Crystal record: HfZrNb4Al8 (P4/mmm)

This crystal was derived from ZrTa2Al4 (I4/mmm) by replacing Ta by Nb, then replacing 50% of the Zr by Hf in an ordered pattern.

Method
VASP relaxed the cell in r2SCAN, with PBE PAW potentials (Al, Zr_sv, Nb_sv, Hf_pv), a 450 eV cutoff, Gaussian smearing of 0.1 eV. That geometry also served for revTPSS (VASP). A copy was also relaxed with PBEsol (GPAW) and the machine-learned potential SevenNet-0.

Computing times, on virtual CPUs of a shared AMD EPYC server
Method | k-points | One run
r2SCAN (VASP) | 6×5×5 | not given
PBEsol (GPAW) | 6×5×5 | 3.4 min on 4 CPUs
revTPSS (VASP) | 6×5×5 | not given
SevenNet-0 | n/a | under 1 s on 1 CPU
One run is the wall time to compute the 14-atom cell from scratch, at fixed geometry with those k-points, plus any analysis of its bands, orbitals and charges, which differs between methods.

The density of states is a broadened average over interpolated bands, and can be 20% or more from the value at the Fermi level itself.

Structure
The crystal is tetragonal (P4/mmm). Its primitive cell in POSCAR format:
HfZrNb4Al8
1.0
0 0 5.4173
-6.7102 0 0
0 -6.7102 0
Al Hf Zr Nb
8 1 1 4
Direct
0 0.6954 0.6954
0.5 0.1947 0.1947
0.5 0.8053 0.8053
0 0.3046 0.3046
0.5 0.8053 0.1947
0 0.3046 0.6954
0.5 0.1947 0.8053
0 0.6954 0.3046
0 0 0
0.5 0.5 0.5
0.2498 0 0.5
0.7502 0.5 0
0.2498 0.5 0
0.7502 0 0.5

Properties
Property | Method and value
Formation energy (eV/atom) | r2SCAN gives −0.444, PBEsol gives −0.381, SevenNet-0 gives −0.386
Volume per atom (Å³) | r2SCAN gives 17.42, PBEsol gives 17.23, SevenNet-0 gives 17.87
Bulk modulus (GPa) | SevenNet-0 gives 124
Density of states within 0.4 eV of E_F (states/eV per atom) | r2SCAN gives 0.39, PBEsol gives 0.44, revTPSS gives 0.44

It has no band gap in r2SCAN.

Stability
At 0 K, SevenNet-0 finds a vibration that is very soft or unstable.